Relaxed structures: Sc3Ga2N5

Films of Sc3Ga2N5 with (001) faces were cut to different thicknesses. Each has the bulk's composition, and bare surfaces. Indices refer to the conventional cell of the ordered crystal (C2/m). On the cubic axes of the simpler crystal in which Sc and Ga aren't told apart, (001) is of the type {210}. The in-plane lattice was held at the bulk's, and all atoms relaxed.

The (001) surface of Sc3Ga2N5 (C2/m), 4.9 Å film, relaxed in PBEsol (VASP):
10
Lattice="4.4381 0 0 -2.219 4.8449 0 0 0 17.0069" pbc="T T F"
N 0 3.365 6.583
Ga 2.219 3.476 6.776
Sc 2.219 0.382 7.431
N 0 0.353 7.612
Sc 0 2.343 8.503
N 2.219 2.343 8.503
N 0 4.333 9.395
Sc 2.219 4.304 9.576
Ga 2.219 1.21 10.231
N 0 1.321 10.424

The (001) surface of Sc3Ga2N5 (C2/m), 9.8 Å film, relaxed in PBEsol (VASP):
20
Lattice="4.4381 0 0 -2.219 4.8449 0 0 0 21.9293" pbc="T T F"
N 0 3.489 6.538
Ga 2.219 3.571 6.707
Sc 2.219 0.447 7.493
N 0 0.443 7.573
Sc 0 2.369 8.341
N 2.219 2.439 8.348
Sc 2.219 4.291 9.505
N 0 4.372 9.505
N 0 1.416 10.526
Ga 2.219 1.283 10.589
Ga 0 3.244 11.341
N 2.219 3.111 11.403
Sc 0 0.236 12.425
N 2.219 0.155 12.424
N 0 2.088 13.582
Sc 2.219 2.158 13.588
Sc 0 4.08 14.437
N 2.219 4.084 14.356
Ga 0 0.956 15.222
N 2.219 1.038 15.391

The (001) surface of Sc3Ga2N5 (C2/m), 14.8 Å film, relaxed in PBEsol (VASP):
30
Lattice="4.4381 0 0 -2.219 4.8449 0 0 0 26.8518" pbc="T T F"
N 0 3.475 6.548
Ga 2.219 3.557 6.722
Sc 2.219 0.438 7.489
N 0 0.435 7.571
Sc 0 2.366 8.358
N 2.219 2.424 8.376
Sc 2.219 4.299 9.513
N 0 4.368 9.505
Ga 2.219 1.306 10.518
N 0 1.417 10.503
Ga 0 3.221 11.412
N 2.219 3.151 11.405
N 2.219 0.238 12.419
Sc 0 0.288 12.426
N 0 2.184 13.426
Sc 2.219 2.184 13.426
Sc 0 4.08 14.426
N 2.219 4.13 14.433
Ga 0 1.147 15.44
N 2.219 1.217 15.447
N 0 2.951 16.349
Ga 2.219 3.063 16.333
N 0 0 17.347
Sc 2.219 0.069 17.339
N 2.219 1.944 18.476
Sc 0 2.003 18.494
N 0 3.933 19.281
Sc 2.219 3.93 19.363
Ga 2.219 0.811 20.13
N 0 0.893 20.303

The (001) surface of Sc3Ga2N5 (C2/m), 19.7 Å film, relaxed in PBEsol (VASP):
40
Lattice="4.4381 0 0 -2.219 4.8449 0 0 0 31.7742" pbc="T T F"
N 0 3.489 6.545
Ga 2.219 3.571 6.718
Sc 2.219 0.451 7.487
N 0 0.449 7.569
Sc 0 2.379 8.354
N 2.219 2.438 8.371
Sc 2.219 4.311 9.509
N 0 4.38 9.501
Ga 2.219 1.315 10.524
N 0 1.43 10.504
Ga 0 3.239 11.399
N 2.219 3.159 11.403
N 2.219 0.242 12.411
Sc 0 0.294 12.423
N 0 2.18 13.442
Sc 2.219 2.196 13.433
Sc 0 4.096 14.43
N 2.219 4.134 14.431
Ga 0 1.164 15.391
N 2.219 1.212 15.427
N 0 2.997 16.347
Ga 2.219 3.045 16.384
N 0 0.075 17.343
Sc 2.219 0.114 17.344
Sc 0 2.013 18.342
N 2.219 2.029 18.332
Sc 2.219 3.915 19.351
N 0 3.968 19.364
Ga 2.219 0.971 20.375
N 0 1.05 20.372
Ga 0 2.894 21.25
N 2.219 2.78 21.27
N 0 4.674 22.273
Sc 2.219 4.743 22.265
N 0 1.771 23.403
Sc 2.219 1.831 23.42
N 2.219 3.761 24.206
Sc 0 3.758 24.287
Ga 0 0.638 25.056
N 2.219 0.721 25.229
